Relaxed structures: Ac2La4O8IBr

In Ac2La4O8IBr, every La atom was replaced by Sc, Y or Lu. Each began in the structure of Ac2La4O8IBr, and the atoms and the lattice relaxed within its symmetry.

Ac2La4O8IBr (I4/mmm), relaxed in r2SCAN (VASP):
{"group": "I4/mmm", "cell": {"a": 5.902, "c": 19.565}, "sites": [["Ac", "4e", 0, 0, 0.2501], ["Br", "2b", 0, 0, 0.5], ["I", "2a", 0, 0, 0], ["La", "8g", 0, 0.5, 0.1192], ["O", "16m", 0.25, 0.25, 0.1703]]}

Ac2Sc4O8IBr (I4/mmm), unstable to distortion according to a learned potential, relaxed in PBEsol (VASP):
{"group": "I4/mmm", "cell": {"a": 5.45, "c": 18.336}, "sites": [["Ac", "4e", 0, 0, 0.2502], ["Br", "2b", 0, 0, 0.5], ["I", "2a", 0, 0, 0], ["O", "16m", 0.25, 0.25, 0.1614], ["Sc", "8g", 0, 0.5, 0.1208]]}

Ac2Y4O8IBr (I4/mmm), unstable to distortion according to a learned potential, relaxed in PBEsol (VASP):
{"group": "I4/mmm", "cell": {"a": 5.673, "c": 18.767}, "sites": [["Ac", "4e", 0, 0, 0.2501], ["Br", "2b", 0, 0, 0.5], ["I", "2a", 0, 0, 0], ["O", "16m", 0.2499, 0.2499, 0.1659], ["Y", "8g", 0, 0.5, 0.1201]]}

Ac2Lu4O8IBr (I4/mmm), unstable to distortion according to a learned potential, relaxed in PBEsol (VASP):
{"group": "I4/mmm", "cell": {"a": 5.606, "c": 18.615}, "sites": [["Ac", "4e", 0, 0, 0.2502], ["Br", "2b", 0, 0, 0.5], ["I", "2a", 0, 0, 0], ["Lu", "8g", 0, 0.5, 0.1195], ["O", "16m", 0.2499, 0.2499, 0.1644]]}

Ac2Y4O8IBr (I4/mmm), held on the lattice of Ac2La4O8IBr, relaxed in r2SCAN (VASP):
{"group": "I4/mmm", "cell": {"a": 5.902, "c": 19.568}, "sites": [["Ac", "4e", 0, 0, 0.2501], ["Br", "2b", 0, 0, 0.5], ["I", "2a", 0, 0, 0], ["O", "16m", 0.25, 0.25, 0.1694], ["Y", "8g", 0, 0.5, 0.128]]}

Ac2Y4O8IBr (I4/mmm), held on the lattice of Ac2La4O8IBr, relaxed in PBEsol (VASP):
{"group": "I4/mmm", "cell": {"a": 5.842, "c": 19.263}, "sites": [["Ac", "4e", 0, 0, 0.2501], ["Br", "2b", 0, 0, 0.5], ["I", "2a", 0, 0, 0], ["O", "16m", 0.25, 0.25, 0.1689], ["Y", "8g", 0, 0.5, 0.1266]]}
